Relaxed structures: ZnIn8

The outermost plane of In on both faces of a (100) film of ZnIn8 was replaced by Mg, Al or Hg. The film has 18 atoms in its cell. They relaxed, at the in-plane lattice that an earlier step gave it.

A (100) film of ZnIn8, about 10 Å thick ({110} on the underlying cubic axes), relaxed in PBEsol (Quantum ESPRESSO):
18
Lattice="9.8408 0 0 0 4.4709 0 0 0 21.3479" pbc="T T F"
In 0 0 6.508
In 3.448 0 6.982
In 6.393 0 6.982
In 1.703 2.235 8.038
In 8.138 2.235 8.038
Zn 4.92 2.235 8.552
In 0 0 9.712
In 3.351 0 10.057
In 6.49 0 10.057
In 1.57 2.235 11.291
In 8.271 2.235 11.291
In 4.92 2.235 11.636
Zn 0 0 12.796
In 3.218 0 13.31
In 6.623 0 13.31
In 1.472 2.235 14.366
In 8.369 2.235 14.366
In 4.92 2.235 14.84

A (100) film of ZnIn8, about 10 Å thick ({110} on the underlying cubic axes), with Mg for the outermost In, relaxed in PBEsol (Quantum ESPRESSO):
18
Lattice="9.8408 0 0 0 4.4709 0 0 0 21.3018" pbc="T T F"
In 3.393 0 6.779
In 6.447 0 6.779
Mg 0 0 6.905
In 1.744 2.235 8.093
In 8.097 2.235 8.093
Zn 4.92 2.235 8.297
In 0 0 9.933
In 3.317 0 9.892
In 6.523 0 9.892
In 1.603 2.235 11.409
In 4.92 2.235 11.369
In 8.238 2.235 11.409
Zn 0 0 13.004
In 3.176 0 13.209
In 6.665 0 13.209
Mg 4.92 2.235 14.397
In 1.527 2.235 14.523
In 8.314 2.235 14.523

A (100) film of ZnIn8, about 10 Å thick ({110} on the underlying cubic axes), with Al for the outermost In, relaxed in PBEsol (Quantum ESPRESSO):
18
Lattice="9.8408 0 0 0 4.4709 0 0 0 21.3018" pbc="T T F"
In 3.392 0 6.745
In 6.449 0 6.745
Al 0 0 7.255
In 1.708 2.235 7.979
In 8.133 2.235 7.979
Zn 4.92 2.235 8.225
In 3.253 0 9.864
In 6.588 0 9.864
In 0 0 10.105
In 4.92 2.235 11.196
In 1.667 2.235 11.438
In 8.173 2.235 11.438
Zn 0 0 13.077
In 3.212 0 13.323
In 6.628 0 13.323
Al 4.92 2.235 14.046
In 1.528 2.235 14.556
In 8.312 2.235 14.556

A (100) film of ZnIn8, about 10 Å thick ({110} on the underlying cubic axes), with Hg for the outermost In, relaxed in PBEsol (Quantum ESPRESSO):
18
Lattice="9.8408 0 0 0 4.4709 0 0 0 21.3018" pbc="T T F"
In 3.407 0 6.762
In 6.433 0 6.762
Hg 0 0 6.857
In 1.723 2.235 8.057
In 8.118 2.235 8.057
Zn 4.92 2.235 8.202
In 3.311 0 9.87
In 6.53 0 9.87
In 0 0 9.981
In 4.92 2.235 11.32
In 1.61 2.235 11.432
In 8.231 2.235 11.432
Zn 0 0 13.1
In 3.198 0 13.244
In 6.643 0 13.244
Hg 4.92 2.235 14.445
In 1.513 2.235 14.54
In 8.328 2.235 14.54
